Relaxed structures: CoZnO3

In CoZnO3, one Zn atom in 8 was replaced by Mg, Ni or Ga. All runs used one cell of 40 atoms, in which the atoms and the lattice relaxed.

CoZnO3 (R-3), spin-polarized, relaxed in PBEsol (VASP):
{"group": "R-3", "cell": {"a": 4.888, "c": 13.516}, "sites": [["Co", "6c", 0, 0, 0.1611], ["O", "18f", 0.014, 0.3795, 0.4235], ["Zn", "6c", 0, 0, 0.3678]]}

Mg substituting for Zn in CoZnO3 (R-3), 1 in 8, spin-polarized, relaxed in PBEsol (VASP):
{"group": "R3", "cell": {"a": 9.773, "c": 13.523}, "sites": [["Co", "3a", 0, 0, 0.1602], ["Co", "3a", 0, 0, 0.8387], ["Co", "9b", 0.0008, 0.5013, 0.1611], ["Co", "9b", 0.1667, 0.3336, 0.1722], ["Mg", "3a", 0, 0, 0.3589], ["O", "9b", 0.0063, 0.6892, 0.5771], ["O", "9b", 0.0076, 0.1906, 0.5775], ["O", "9b", 0.0157, 0.1593, 0.2436], ["O", "9b", 0.0233, 0.8492, 0.0899], ["O", "9b", 0.0235, 0.3501, 0.0902], ["O", "9b", 0.1532, 0.6744, 0.0921], ["O", "9b", 0.1601, 0.1441, 0.7571], ["O", "9b", 0.1738, 0.0239, 0.9099], ["Zn", "3a", 0, 0, 0.6316], ["Zn", "9b", 0.0001, 0.4997, 0.3677], ["Zn", "9b", 0.0013, 0.5002, 0.6318]]}

Ni substituting for Zn in CoZnO3 (R-3), 1 in 8, spin-polarized, relaxed in PBEsol (VASP):
{"group": "R3", "cell": {"a": 9.751, "c": 13.407}, "sites": [["Co", "3a", 0, 0, 0.1605], ["Co", "3a", 0, 0, 0.8368], ["Co", "9b", 0.0029, 0.5007, 0.16], ["Co", "9b", 0.1673, 0.8319, 0.1744], ["Ni", "3a", 0, 0, 0.3561], ["O", "9b", 0.0073, 0.1904, 0.5789], ["O", "9b", 0.0077, 0.6908, 0.5764], ["O", "9b", 0.0128, 0.1555, 0.247], ["O", "9b", 0.0213, 0.3463, 0.0916], ["O", "9b", 0.0237, 0.8478, 0.0904], ["O", "9b", 0.1612, 0.6752, 0.0882], ["O", "9b", 0.162, 0.1441, 0.7553], ["O", "9b", 0.1739, 0.0246, 0.9087], ["Zn", "3a", 0, 0, 0.6309], ["Zn", "9b", 0.0004, 0.5003, 0.3675], ["Zn", "9b", 0.0046, 0.5025, 0.6335]]}

Ga substituting for Zn in CoZnO3 (R-3), 1 in 8, spin-polarized, relaxed in PBEsol (VASP):
{"group": "R3", "cell": {"a": 9.779, "c": 13.459}, "sites": [["Co", "3a", 0, 0, 0.1596], ["Co", "3a", 0, 0, 0.8381], ["Co", "9b", 0.0005, 0.4997, 0.1609], ["Co", "9b", 0.1664, 0.3335, 0.1732], ["Ga", "3a", 0, 0, 0.3628], ["O", "9b", 0.0067, 0.69, 0.5758], ["O", "9b", 0.0074, 0.1896, 0.5769], ["O", "9b", 0.0144, 0.1564, 0.2465], ["O", "9b", 0.0206, 0.3466, 0.0915], ["O", "9b", 0.0239, 0.8489, 0.0902], ["O", "9b", 0.1579, 0.6751, 0.0881], ["O", "9b", 0.1609, 0.1438, 0.7562], ["O", "9b", 0.1738, 0.0247, 0.9101], ["Zn", "3a", 0, 0, 0.6322], ["Zn", "9b", 0.0003, 0.5008, 0.3678], ["Zn", "9b", 0.0039, 0.5023, 0.6318]]}
